Relaxed structures: CoNi3SiGe3

One point defect at a time was put into CoNi3SiGe3: Si-on-Ni antisite (next to 2 Co, 4 Ge, 2 Ni and 2 Si); Ni-on-Ge antisite (next to 1 Co, 2 Ge and 5 Ni). The perfect cell has 32 atoms. Its lattice was held, and the atoms relaxed.

CoNi3SiGe3 (Pm), relaxed in r2SCAN:
{"group": "Pm", "cell": {"a": 5.23, "b": 3.371, "c": 5.82, "beta": 90.2}, "sites": [["Co", "1a", 0.013, 0, 0.8113], ["Ge", "1a", 0.1855, 0, 0.4209], ["Ge", "1a", 0.6897, 0, 0.0782], ["Ge", "1b", 0.814, 0.5, 0.5864], ["Ni", "1a", 0.5008, 0, 0.7005], ["Ni", "1b", 0.0003, 0.5, 0.1865], ["Ni", "1b", 0.4936, 0.5, 0.302], ["Si", "1b", 0.3031, 0.5, 0.9143]]}

CoNi3SiGe3 (Pm), relaxed in PBEsol:
{"group": "Pm", "cell": {"a": 5.243, "b": 3.356, "c": 5.764, "beta": 90.15}, "sites": [["Co", "1a", 0.0146, 0, 0.813], ["Ge", "1a", 0.1847, 0, 0.4189], ["Ge", "1a", 0.689, 0, 0.0797], ["Ge", "1b", 0.8143, 0.5, 0.5885], ["Ni", "1a", 0.5022, 0, 0.6972], ["Ni", "1b", 0.4924, 0.5, 0.3054], ["Ni", "1b", 0.9988, 0.5, 0.1848], ["Si", "1b", 0.304, 0.5, 0.9125]]}

A neutral Si-on-Ni antisite (next to 2 Co, 4 Ge, 2 Ni and 2 Si) in CoNi3SiGe3 (Pm), 32-atom cell, relaxed in r2SCAN:
32
Lattice="-5.2205 0 -5.8105 5.2401 0 -5.8288 5.2303 -6.7418 -0.0092" pbc="T T T"
Ni 2.596 -1.698 -9.966
Ni 2.592 -5.044 -9.828
Ge 1.011 0 -9.286
Ge 1.01 -3.36 -9.193
Ge 4.259 -1.77 -8.296
Ge 4.308 -5.081 -8.207
Ge -0.922 -1.661 -8.197
Ni 2.639 -3.442 -7.576
Ni -2.629 0 -7.598
Si 2.621 0 -7.412
Co 0.205 0 -6.951
Co 0.075 -3.381 -6.924
Co 5.305 -3.36 -6.933
Si 1.565 -5.093 -6.362
Si 6.842 -4.917 -6.238
Si 1.611 -1.825 -6.229
Ge -1.62 -3.39 -5.379
Ge 3.61 -3.352 -5.388
Ge -1.598 0 -5.431
Ge 3.689 0 -5.154
Ni 5.253 -1.719 -4.753
Ni 5.209 -5.053 -4.742
Ni 0.023 -5.022 -4.744
Ni -0.022 -1.689 -4.733
Ni 2.586 -5.044 -4.147
Ni 2.582 -1.698 -4.008
Ge 1 -3.382 -3.373
Ge 0.926 0 -3.377
Ge 4.249 -4.971 -2.477
Ni 2.63 -3.299 -1.756
Co -0.083 0 -1.135
Si 1.555 -1.649 -0.542

A neutral Si-on-Ni antisite (next to 2 Co, 4 Ge, 2 Ni and 2 Si) in CoNi3SiGe3 (Pm), 32-atom cell, relaxed in PBEsol:
32
Lattice="-5.2351 0 -5.7567 5.2501 0 -5.7707 5.2426 -6.7121 -0.007" pbc="T T T"
Ni 2.598 -1.643 -9.808
Ni 2.587 -5.025 -9.725
Ge 0.933 0 -9.231
Ge 1.015 -3.333 -9.116
Ge 4.301 -1.772 -8.192
Ge 4.306 -5.056 -8.117
Ge -0.937 -1.657 -8.11
Ni 2.649 -3.414 -7.509
Ni -2.624 0 -7.54
Si 2.627 0 -7.45
Co 0.219 0 -6.874
Co 5.323 -3.364 -6.846
Co 0.08 -3.348 -6.839
Si 1.57 -5.067 -6.306
Si 6.866 -4.912 -6.184
Si 1.623 -1.8 -6.177
Ge -1.596 0 -5.377
Ge 3.601 -3.365 -5.312
Ge -1.642 -3.347 -5.305
Ge 3.669 0 -5.134
Ni -0.001 -4.985 -4.721
Ni 5.219 -5.03 -4.701
Ni -0.024 -1.682 -4.694
Ni 5.241 -1.727 -4.728
Ni 2.59 -5.07 -4.045
Ni 2.58 -1.687 -3.961
Ge 1.008 -3.379 -3.352
Ge 0.929 0 -3.348
Ge 4.293 -4.94 -2.428
Ni 2.641 -3.298 -1.746
Co -0.054 0 -1.105
Si 1.562 -1.645 -0.542
